Relaxed structures: Al4HfZrC5

In Al4HfZrC5, one C atom in 15 (site 4 of 5) was replaced by B, N or P. All runs used one cell of 33 atoms, in which the atoms and the lattice relaxed.

Al4HfZrC5 (R3m), relaxed in r2SCAN (VASP):
{"group": "R3m", "cell": {"a": 3.328, "c": 40.887}, "sites": [["Al", "3a", 0, 0, 0.311], ["Al", "3a", 0, 0, 0.4112], ["Al", "3a", 0, 0, 0.589], ["Al", "3a", 0, 0, 0.6892], ["C", "3a", 0, 0, 0.2336], ["C", "3a", 0, 0, 0.3639], ["C", "3a", 0, 0, 0.4992], ["C", "3a", 0, 0, 0.6363], ["C", "3a", 0, 0, 0.7668], ["Hf", "3a", 0, 0, 0.1336], ["Zr", "3a", 0, 0, 0.8661]]}

B substituting for C (site 4 of 5) in Al4HfZrC5 (R3m), 1 in 15, relaxed in r2SCAN (VASP):
33
Lattice="-0.0001 5.7784 0.0001 -5.0044 2.8893 0.0002 -1.6685 0.9633 13.7512" pbc="T T T"
Al -1.605 0.927 0.847
Al -3.336 3.925 0.847
Al -5.067 6.705 0.847
B -3.336 1.926 1.278
C -5.004 4.815 1.275
C -1.668 4.815 1.275
Al -5.005 4.815 3.244
Al -1.668 4.816 3.244
Al -3.337 1.927 3.303
C -1.66 0.958 4.165
C -3.337 3.863 4.165
C -5.014 6.737 4.165
Zr -5.006 2.89 5.559
Zr -1.666 2.89 5.558
Zr -3.337 5.776 5.558
C -3.337 1.926 6.937
C -5.005 4.815 6.938
C -1.668 4.816 6.938
Hf -1.668 0.963 8.238
Hf -3.336 3.855 8.238
Hf -5.006 6.74 8.238
C -5.004 2.889 9.629
C -1.668 2.889 9.632
C -3.336 5.779 9.632
Al -3.344 1.93 10.506
Al -5.005 4.807 10.507
Al -1.661 4.82 10.507
C -3.328 1.921 12.459
C -5.005 4.825 12.459
C -1.677 4.811 12.459
Al -1.668 2.889 12.717
Al -3.337 5.779 12.717
Al -5.005 2.889 12.817

B substituting for C (site 4 of 5) in Al4HfZrC5 (R3m), 1 in 15, relaxed in PBEsol (VASP):
33
Lattice="-0.0001 5.7648 0.0003 -4.9926 2.8825 0.0005 -1.6653 0.9614 13.7083" pbc="T T T"
Al -1.598 0.923 0.85
Al -3.328 3.919 0.851
Al -5.058 6.688 0.851
B -3.328 1.921 1.284
C -4.992 4.804 1.285
C -1.664 4.804 1.285
Al -3.33 1.922 3.318
Al -4.993 4.804 3.26
Al -1.665 4.805 3.259
C -1.658 0.957 4.171
C -3.329 3.853 4.172
C -5.001 6.722 4.172
Zr -4.995 2.884 5.553
Zr -1.663 2.884 5.553
Zr -3.329 5.763 5.553
C -3.329 1.922 6.912
C -4.993 4.804 6.913
C -1.665 4.804 6.913
Hf -1.664 0.961 8.201
Hf -3.328 3.846 8.201
Hf -4.995 6.724 8.202
C -4.993 2.883 9.584
C -1.665 2.883 9.589
C -3.329 5.765 9.59
Al -3.337 1.927 10.453
Al -4.993 4.794 10.453
Al -1.656 4.809 10.453
C -3.322 1.918 12.414
C -4.993 4.812 12.415
C -1.671 4.801 12.415
Al -1.665 2.883 12.655
Al -3.329 5.765 12.655
Al -4.993 2.883 12.762

N substituting for C (site 4 of 5) in Al4HfZrC5 (R3m), 1 in 15, relaxed in r2SCAN (VASP):
33
Lattice="0 5.7409 0 -4.9718 2.8705 0.0001 -1.6574 0.9569 13.6139" pbc="T T T"
Al -1.702 0.983 0.89
Al -3.314 3.775 0.89
Al -4.927 6.724 0.89
C -4.972 4.784 1.231
C -1.657 4.784 1.231
N -3.315 1.914 1.351
Al -3.315 1.914 3.234
Al -4.972 4.783 3.175
Al -1.657 4.785 3.175
C -1.661 0.959 4.051
C -3.314 3.823 4.051
C -4.968 6.7 4.051
Zr -4.976 2.873 5.49
Zr -1.653 2.873 5.484
Zr -3.315 5.736 5.484
C -3.315 1.914 6.857
C -4.972 4.784 6.853
C -1.657 4.784 6.853
Hf -1.658 0.957 8.157
Hf -3.316 3.824 8.157
Hf -4.97 6.701 8.158
C -4.972 2.871 9.613
C -1.657 2.871 9.551
C -3.315 5.74 9.551
Al -3.276 1.892 10.429
Al -4.972 4.828 10.428
Al -1.695 4.762 10.428
C -3.32 1.917 12.383
Al -4.972 2.871 12.353
C -4.972 4.779 12.382
C -1.653 4.787 12.382
Al -1.657 2.871 12.71
Al -3.315 5.741 12.71

N substituting for C (site 4 of 5) in Al4HfZrC5 (R3m), 1 in 15, relaxed in PBEsol (VASP):
33
Lattice="0 5.7303 0 -4.9626 2.8652 -0.0001 -1.6541 0.955 13.5704" pbc="T T T"
Al -1.699 0.981 0.899
Al -3.308 3.768 0.899
Al -4.918 6.711 0.899
C -4.963 4.775 1.235
C -1.654 4.775 1.235
N -3.308 1.91 1.353
Al -3.309 1.91 3.242
Al -4.963 4.775 3.185
Al -1.654 4.775 3.186
C -1.657 0.957 4.058
C -3.308 3.817 4.058
C -4.96 6.687 4.058
Zr -4.967 2.868 5.479
Zr -1.65 2.868 5.474
Zr -3.308 5.725 5.474
C -3.308 1.91 6.829
C -4.963 4.776 6.825
C -1.654 4.775 6.825
Hf -1.654 0.955 8.121
Hf -3.311 3.817 8.121
Hf -4.961 6.689 8.121
C -1.654 2.865 9.501
C -3.308 5.73 9.501
C -4.963 2.865 9.56
Al -3.271 1.889 10.377
Al -4.963 4.818 10.376
Al -1.691 4.754 10.376
C -3.312 1.912 12.337
Al -4.963 2.865 12.317
C -4.963 4.771 12.337
C -1.651 4.777 12.337
Al -1.654 2.865 12.656
Al -3.308 5.73 12.656

P substituting for C (site 4 of 5) in Al4HfZrC5 (R3m), 1 in 15, relaxed in r2SCAN (VASP):
33
Lattice="0 5.8137 0 -5.0349 2.9069 -0.0001 -1.6781 0.9689 13.8773" pbc="T T T"
Al -1.464 0.845 0.792
Al -0.215 3.752 0.792
Al -3.357 4.124 0.792
P -3.357 1.938 1.337
C -5.035 4.845 1.313
C -1.678 4.845 1.313
Al -5.035 4.845 3.293
Al -1.678 4.845 3.293
Al -3.357 1.938 3.556
C -1.665 0.962 4.252
C -3.356 3.891 4.252
C -5.048 6.775 4.252
Zr -5.053 2.917 5.663
Zr -1.66 2.917 5.662
Zr -3.356 5.793 5.662
C -3.357 1.938 7.039
C -5.035 4.845 7.034
C -1.678 4.845 7.034
Hf -1.683 0.972 8.318
Hf -3.356 3.872 8.318
Hf -5.031 6.784 8.318
C -5.035 2.907 9.748
C -1.678 2.907 9.742
C -3.357 5.813 9.742
Al -3.357 1.938 10.573
Al -5.035 4.844 10.572
Al -1.677 4.845 10.572
C -3.346 1.932 12.54
C -1.689 4.838 12.539
C -5.035 4.857 12.539
Al -1.678 2.907 12.685
Al -3.357 5.814 12.685
Al -5.035 2.907 12.75

P substituting for C (site 4 of 5) in Al4HfZrC5 (R3m), 1 in 15, relaxed in PBEsol (VASP):
33
Lattice="-0.0001 5.7986 -0.0001 -5.0219 2.8994 -0.0003 -1.6734 0.9661 13.8461" pbc="T T T"
Al -1.449 0.836 0.787
Al -0.226 3.736 0.787
Al -3.348 4.126 0.786
P -3.348 1.933 1.34
C -5.022 4.832 1.343
C -1.674 4.832 1.343
Al -5.022 4.832 3.321
Al -1.674 4.832 3.321
Al -3.348 1.933 3.571
C -1.661 0.959 4.272
C -3.348 3.88 4.271
C -5.034 6.757 4.271
Zr -5.038 2.909 5.665
Zr -1.657 2.909 5.665
Zr -3.348 5.779 5.665
C -3.348 1.933 7.022
C -5.022 4.832 7.02
C -1.674 4.832 7.02
Hf -1.678 0.969 8.29
Hf -3.347 3.863 8.29
Hf -5.019 6.766 8.289
C -5.022 2.899 9.706
C -1.673 2.899 9.713
C -3.348 5.798 9.713
Al -3.355 1.937 10.523
Al -5.022 4.824 10.522
Al -1.667 4.836 10.522
C -3.338 1.927 12.502
C -5.021 4.843 12.501
C -1.683 4.827 12.502
Al -1.673 2.899 12.598
Al -3.348 5.798 12.598
Al -5.022 2.899 12.715
